Relaxed structures: SrCaNI

In SrCaNI, every Ca atom was replaced by Mg or Ba. Each began in the structure of SrCaNI, and the atoms and the lattice relaxed within its symmetry.

SrCaNI (P-3m1), relaxed in r2SCAN (VASP):
{"group": "P-3m1", "cell": {"a": 3.912, "c": 15.047}, "sites": [["Ca", "2d", "1/3", "2/3", 0.4217], ["I", "2d", "1/3", "2/3", 0.7381], ["N", "1a", 0, 0, 0], ["N", "1b", 0, 0, 0.5], ["Sr", "2d", "1/3", "2/3", 0.089]]}

SrCaNI (P-3m1), relaxed in PBEsol (Quantum ESPRESSO):
{"group": "P-3m1", "cell": {"a": 3.854, "c": 14.894}, "sites": [["Ca", "2d", "1/3", "2/3", 0.4214], ["I", "2d", "1/3", "2/3", 0.738], ["N", "1a", 0, 0, 0], ["N", "1b", 0, 0, 0.5], ["Sr", "2d", "1/3", "2/3", 0.0895]]}

SrCaNI (P-3m1), relaxed in TM (VASP):
{"group": "P-3m1", "cell": {"a": 3.894, "c": 14.957}, "sites": [["Ca", "2d", "1/3", "2/3", 0.421], ["I", "2d", "1/3", "2/3", 0.7378], ["N", "1a", 0, 0, 0], ["N", "1b", 0, 0, 0.5], ["Sr", "2d", "1/3", "2/3", 0.09]]}

SrCaNI (P-3m1), relaxed in vdW-DF-cx (SIESTA):
{"group": "P-3m1", "cell": {"a": 3.86, "c": 14.999}, "sites": [["Ca", "2d", "1/3", "2/3", 0.4213], ["I", "2d", "1/3", "2/3", 0.7384], ["N", "1a", 0, 0, 0], ["N", "1b", 0, 0, 0.5], ["Sr", "2d", "1/3", "2/3", 0.0895]]}

SrMgNI (P-3m1), relaxed in PBEsol (Quantum ESPRESSO):
{"group": "P-3m1", "cell": {"a": 3.712, "c": 14.327}, "sites": [["I", "2d", "1/3", "2/3", 0.7214], ["Mg", "2d", "1/3", "2/3", 0.4333], ["N", "1a", 0, 0, 0], ["N", "1b", 0, 0, 0.5], ["Sr", "2d", "1/3", "2/3", 0.0954]]}

SrMgNI (P-3m1), relaxed in TM (VASP):
{"group": "P-3m1", "cell": {"a": 3.738, "c": 14.328}, "sites": [["I", "2d", "1/3", "2/3", 0.7196], ["Mg", "2d", "1/3", "2/3", 0.434], ["N", "1a", 0, 0, 0], ["N", "1b", 0, 0, 0.5], ["Sr", "2d", "1/3", "2/3", 0.0965]]}

SrBaNI (P-3m1), relaxed in PBEsol (Quantum ESPRESSO):
{"group": "P-3m1", "cell": {"a": 4.043, "c": 15.988}, "sites": [["Ba", "2d", "1/3", "2/3", 0.4079], ["I", "2d", "1/3", "2/3", 0.7631], ["N", "1a", 0, 0, 0], ["N", "1b", 0, 0, 0.5], ["Sr", "2d", "1/3", "2/3", 0.0808]]}

SrBaNI (P-3m1), relaxed in TM (VASP):
{"group": "P-3m1", "cell": {"a": 4.079, "c": 16.058}, "sites": [["Ba", "2d", "1/3", "2/3", 0.4081], ["I", "2d", "1/3", "2/3", 0.7627], ["N", "1a", 0, 0, 0], ["N", "1b", 0, 0, 0.5], ["Sr", "2d", "1/3", "2/3", 0.0813]]}

SrBaNI (P-3m1), relaxed in vdW-DF-cx (SIESTA):
{"group": "P-3m1", "cell": {"a": 4.042, "c": 16.056}, "sites": [["Ba", "2d", "1/3", "2/3", 0.4077], ["I", "2d", "1/3", "2/3", 0.7623], ["N", "1a", 0, 0, 0], ["N", "1b", 0, 0, 0.5], ["Sr", "2d", "1/3", "2/3", 0.0812]]}
